Relaxed structures: Pt

In pure Pt, a fraction x of the Pt atoms was replaced by Rh. Every composition used one cell of 4 atoms, and the atoms and the lattice relaxed.

RhPt (P4/mmm), relaxed in BLYP (SIESTA):
{"group": "P4/mmm", "cell": {"a": 2.82, "c": 3.967}, "sites": [["Pt", "1d", 0.5, 0.5, 0.5], ["Rh", "1a", 0, 0, 0]]}
